Relaxed structures: SiO2

One point defect at a time was put into SiO2: O vacancy (site 4 of 8); O vacancy (site 5 of 8); H interstitial. The perfect cell has 24 atoms. Its lattice was held, and the atoms relaxed.

A neutral O vacancy (site 4 of 8) in SiO2 (P1), 24-atom cell, relaxed in PBE (Quantum ESPRESSO):
23
Lattice="3.0978 -3.5045 -6.0713 -3.4263 3.45 -6.053 3.3955 6.9871 0.0171" pbc="T T T"
Si 1.962 6.363 -10.435
O 3.34 5.86 -9.661
Si -1.372 2.308 -9.143
O 2.289 2.745 -8.45
O 5.151 4.539 -8.095
O 0.44 4.624 -8.112
O -0.215 2.014 -8.019
Si 0.936 3.116 -7.642
O 1.222 3.071 -6.05
O 5.796 3 -5.98
Si 0.707 2.945 -4.512
O -0.574 1.929 -4.425
O 1.037 6.911 -4.176
O 2.692 0.039 -4.091
O 0.156 4.389 -4.005
O 5.08 4.462 -3.871
Si 3.339 1.526 -3.599
O 2.019 2.517 -3.621
Si 1.536 8.36 -3.564
Si 0.505 5.721 -3.166
O 0.745 -0.595 -2.263
O 1.683 5.406 -2.074
Si 2.682 6.59 -1.534

A neutral O vacancy (site 5 of 8) in SiO2 (P1), 24-atom cell, relaxed in PBE (Quantum ESPRESSO):
23
Lattice="3.0978 -3.5045 -6.0713 -3.4263 3.45 -6.053 3.3955 6.9871 0.0171" pbc="T T T"
Si 2.207 6.458 -10.574
O 3.457 5.999 -9.622
Si -1.378 2.215 -9.161
Si 3.337 2.268 -8.99
O 0.533 4.479 -8.252
O -0.126 1.938 -8.122
O 5.301 4.617 -8.12
Si 1.099 2.99 -7.729
O 1.195 3.099 -6.077
O 6.185 3.195 -6.038
O 4.386 1.952 -4.593
O -0.599 1.919 -4.5
Si 0.672 2.975 -4.51
O 2.553 -0.05 -4.141
O 5.081 4.418 -3.933
O 0.798 6.971 -3.949
O 0.145 4.394 -3.836
Si 3.198 1.378 -3.632
O 1.949 2.447 -3.602
Si 1.553 8.391 -3.538
O 0.684 -0.779 -2.342
O 1.469 5.593 -1.815
Si 2.717 6.636 -1.541

A neutral H interstitial in SiO2 (P1), 24-atom cell, spin-polarized, relaxed in PBE (Quantum ESPRESSO):
25
Lattice="3.0978 -3.5045 -6.0713 -3.4263 3.45 -6.053 3.3955 6.9871 0.0171" pbc="T T T"
Si 2.215 6.435 -10.552
O 3.466 5.922 -9.64
Si -1.384 2.226 -9.147
O 2.225 2.78 -8.44
O 0.299 4.586 -8.107
O 5.256 4.6 -8.106
O -0.253 1.983 -7.983
Si 0.875 3.118 -7.616
H -1.787 6.139 -6.332
O 1.194 3.153 -6.031
O 6.155 3.167 -6.032
O -0.567 1.916 -4.504
O 4.391 1.936 -4.506
Si 0.68 2.969 -4.499
O 2.609 -0.062 -4.12
O 1.048 6.906 -4.104
O 0.162 4.388 -3.897
O 5.125 4.406 -3.899
Si 3.165 1.393 -3.582
O 1.933 2.458 -3.587
Si 1.601 8.362 -3.564
Si 0.478 5.746 -3.077
O 0.69 -0.688 -2.388
O 1.608 5.502 -1.912
Si 2.736 6.638 -1.545
